Relaxed structures: MgLa2GeO6

In MgLa2GeO6, one La atom in 8 was replaced by Ca, Y or Hf. All runs used one cell of 40 atoms, in which the atoms and the lattice relaxed.

Ca substituting for La in MgLa2GeO6 (R-3), 1 in 8, spin-polarized, relaxed in r2SCAN:
{"group": "R3", "cell": {"a": 11.035, "c": 13.287}, "sites": [["Ca", "3a", 0, 0, 0.991], ["Ge", "3a", 0, 0, 0.7481], ["Ge", "9b", 0.0027, 0.5014, 0.7473], ["La", "3a", 0, 0, 0.498], ["La", "9b", 0.0005, 0.5, 0.9972], ["La", "9b", 0.1665, 0.8328, 0.8315], ["Mg", "3a", 0, 0, 0.2452], ["Mg", "9b", 0.1678, 0.3366, 0.5817], ["O", "9b", 0.0061, 0.7221, 0.0009], ["O", "9b", 0.0087, 0.2227, 0.0002], ["O", "9b", 0.0507, 0.1592, 0.6657], ["O", "9b", 0.0577, 0.3843, 0.1616], ["O", "9b", 0.059, 0.8815, 0.1656], ["O", "9b", 0.1159, 0.6735, 0.1618], ["O", "9b", 0.1602, 0.1095, 0.8266], ["O", "9b", 0.1743, 0.0591, 0.3337]]}

Ca substituting for La in MgLa2GeO6 (R-3), 1 in 8, spin-polarized, relaxed in PBEsol:
{"group": "R3", "cell": {"a": 11.018, "c": 13.216}, "sites": [["Ca", "3a", 0, 0, 0.9884], ["Ge", "3a", 0, 0, 0.7476], ["Ge", "9b", 0.0027, 0.5013, 0.7474], ["La", "3a", 0, 0, 0.4981], ["La", "9b", 0.0007, 0.5002, 0.9971], ["La", "9b", 0.1664, 0.8326, 0.8317], ["Mg", "3a", 0, 0, 0.2453], ["Mg", "9b", 0.1676, 0.3364, 0.5817], ["O", "9b", 0.0057, 0.7199, 0.0008], ["O", "9b", 0.0086, 0.2199, 0.9999], ["O", "9b", 0.0485, 0.1594, 0.6651], ["O", "9b", 0.0551, 0.3822, 0.1618], ["O", "9b", 0.0572, 0.8789, 0.1672], ["O", "9b", 0.118, 0.6731, 0.1621], ["O", "9b", 0.1605, 0.112, 0.8266], ["O", "9b", 0.1741, 0.057, 0.3334]]}

Ca substituting for La in MgLa2GeO6 (R-3), 1 in 8, spin-polarized, relaxed in r2SCAN+D3(BJ)-ATM:
{"group": "R3", "cell": {"a": 11.004, "c": 13.254}, "sites": [["Ca", "3a", 0, 0, 0.9919], ["Ge", "3a", 0, 0, 0.7482], ["Ge", "9b", 0.0027, 0.5014, 0.7473], ["La", "3a", 0, 0, 0.4979], ["La", "9b", 0.0005, 0.5, 0.9973], ["La", "9b", 0.1665, 0.8329, 0.8315], ["Mg", "3a", 0, 0, 0.2453], ["Mg", "9b", 0.1678, 0.3365, 0.5817], ["O", "9b", 0.0061, 0.7225, 0.0008], ["O", "9b", 0.0084, 0.223, 0.0002], ["O", "9b", 0.0513, 0.1595, 0.6657], ["O", "9b", 0.0581, 0.3849, 0.1616], ["O", "9b", 0.0592, 0.8822, 0.1654], ["O", "9b", 0.1154, 0.6733, 0.1618], ["O", "9b", 0.1604, 0.1092, 0.8267], ["O", "9b", 0.1741, 0.0594, 0.3336]]}

Y substituting for La in MgLa2GeO6 (R-3), 1 in 8, relaxed in r2SCAN:
{"group": "R3", "cell": {"a": 11.024, "c": 13.294}, "sites": [["Ge", "3a", 0, 0, 0.7476], ["Ge", "9b", 0.0028, 0.5019, 0.7474], ["La", "3a", 0, 0, 0.4985], ["La", "9b", 0.0024, 0.5026, 0.9972], ["La", "9b", 0.1679, 0.8312, 0.8307], ["Mg", "3a", 0, 0, 0.2457], ["Mg", "9b", 0.1669, 0.3347, 0.5813], ["O", "9b", 0.004, 0.721, 0.0025], ["O", "9b", 0.0093, 0.2141, 0.9987], ["O", "9b", 0.0478, 0.1594, 0.6673], ["O", "9b", 0.0552, 0.3833, 0.1593], ["O", "9b", 0.0599, 0.8837, 0.165], ["O", "9b", 0.1171, 0.6743, 0.1627], ["O", "9b", 0.1553, 0.1097, 0.8324], ["O", "9b", 0.1766, 0.0604, 0.3324], ["Y", "3a", 0, 0, 0.9816]]}

Y substituting for La in MgLa2GeO6 (R-3), 1 in 8, relaxed in PBEsol:
{"group": "R3", "cell": {"a": 11.008, "c": 13.23}, "sites": [["Ge", "3a", 0, 0, 0.7469], ["Ge", "9b", 0.0027, 0.5019, 0.7475], ["La", "3a", 0, 0, 0.4987], ["La", "9b", 0.0029, 0.5029, 0.997], ["La", "9b", 0.168, 0.831, 0.8308], ["Mg", "3a", 0, 0, 0.2458], ["Mg", "9b", 0.1667, 0.3347, 0.5812], ["O", "9b", 0.0033, 0.719, 0.0027], ["O", "9b", 0.0094, 0.212, 0.9982], ["O", "9b", 0.0455, 0.1596, 0.6666], ["O", "9b", 0.0528, 0.3816, 0.1592], ["O", "9b", 0.0589, 0.8817, 0.1666], ["O", "9b", 0.1191, 0.6741, 0.1632], ["O", "9b", 0.1552, 0.112, 0.8327], ["O", "9b", 0.1765, 0.059, 0.3319], ["Y", "3a", 0, 0, 0.9793]]}

Y substituting for La in MgLa2GeO6 (R-3), 1 in 8, relaxed in r2SCAN+D3(BJ)-ATM:
{"group": "R3", "cell": {"a": 10.996, "c": 13.257}, "sites": [["Ge", "3a", 0, 0, 0.7478], ["Ge", "9b", 0.0028, 0.5019, 0.7474], ["La", "3a", 0, 0, 0.4984], ["La", "9b", 0.0021, 0.5025, 0.9972], ["La", "9b", 0.1677, 0.8313, 0.8307], ["Mg", "3a", 0, 0, 0.2457], ["Mg", "9b", 0.1669, 0.3347, 0.5813], ["O", "9b", 0.0042, 0.7213, 0.0022], ["O", "9b", 0.009, 0.2144, 0.9987], ["O", "9b", 0.0484, 0.1597, 0.6673], ["O", "9b", 0.0556, 0.3836, 0.1595], ["O", "9b", 0.0598, 0.8842, 0.1645], ["O", "9b", 0.1166, 0.6742, 0.1627], ["O", "9b", 0.1556, 0.1094, 0.8324], ["O", "9b", 0.1763, 0.0604, 0.3324], ["Y", "3a", 0, 0, 0.983]]}

Hf substituting for La in MgLa2GeO6 (R-3), 1 in 8, relaxed in r2SCAN:
{"group": "R3", "cell": {"a": 11.026, "c": 13.378}, "sites": [["Ge", "3a", 0, 0, 0.7421], ["Ge", "9b", 0.0052, 0.5047, 0.7485], ["Hf", "3a", 0, 0, 0.9576], ["La", "3a", 0, 0, 0.4968], ["La", "9b", 0.005, 0.5058, 0.9979], ["La", "9b", 0.1702, 0.8275, 0.8296], ["Mg", "3a", 0, 0, 0.2444], ["Mg", "9b", 0.1673, 0.3357, 0.5812], ["O", "9b", 0.0118, 0.1982, 0.9968], ["O", "9b", 0.0459, 0.1608, 0.6669], ["O", "9b", 0.0512, 0.3827, 0.1549], ["O", "9b", 0.0528, 0.6677, 0.674], ["O", "9b", 0.0673, 0.8837, 0.1737], ["O", "9b", 0.1172, 0.6737, 0.1637], ["O", "9b", 0.1504, 0.1098, 0.8349], ["O", "9b", 0.1807, 0.0652, 0.3323]]}

Hf substituting for La in MgLa2GeO6 (R-3), 1 in 8, relaxed in PBEsol:
{"group": "R3", "cell": {"a": 11.026, "c": 13.355}, "sites": [["Ge", "3a", 0, 0, 0.7403], ["Ge", "9b", 0.0052, 0.5051, 0.7486], ["Hf", "3a", 0, 0, 0.9569], ["La", "3a", 0, 0, 0.4972], ["La", "9b", 0.0058, 0.5056, 0.9974], ["La", "9b", 0.1695, 0.8276, 0.8293], ["Mg", "3a", 0, 0, 0.2452], ["Mg", "9b", 0.1674, 0.3362, 0.5812], ["O", "9b", 0.0116, 0.1931, 0.9966], ["O", "9b", 0.0429, 0.1628, 0.6658], ["O", "9b", 0.0478, 0.3797, 0.155], ["O", "9b", 0.0505, 0.6694, 0.675], ["O", "9b", 0.0643, 0.8812, 0.1743], ["O", "9b", 0.12, 0.6736, 0.1644], ["O", "9b", 0.15, 0.1125, 0.8359], ["O", "9b", 0.1808, 0.0632, 0.3316]]}

Hf substituting for La in MgLa2GeO6 (R-3), 1 in 8, relaxed in r2SCAN+D3(BJ)-ATM:
{"group": "R3", "cell": {"a": 10.994, "c": 13.339}, "sites": [["Ge", "3a", 0, 0, 0.7423], ["Ge", "9b", 0.0052, 0.5045, 0.7484], ["Hf", "3a", 0, 0, 0.9581], ["La", "3a", 0, 0, 0.4967], ["La", "9b", 0.0048, 0.5058, 0.998], ["La", "9b", 0.1702, 0.8274, 0.8297], ["Mg", "3a", 0, 0, 0.2446], ["Mg", "9b", 0.1672, 0.3356, 0.5812], ["O", "9b", 0.0115, 0.1989, 0.9968], ["O", "9b", 0.0466, 0.1609, 0.6669], ["O", "9b", 0.0517, 0.3833, 0.1551], ["O", "9b", 0.0533, 0.6675, 0.6736], ["O", "9b", 0.0677, 0.8846, 0.1734], ["O", "9b", 0.1164, 0.6736, 0.1637], ["O", "9b", 0.1507, 0.1093, 0.8349], ["O", "9b", 0.1803, 0.0654, 0.3323]]}
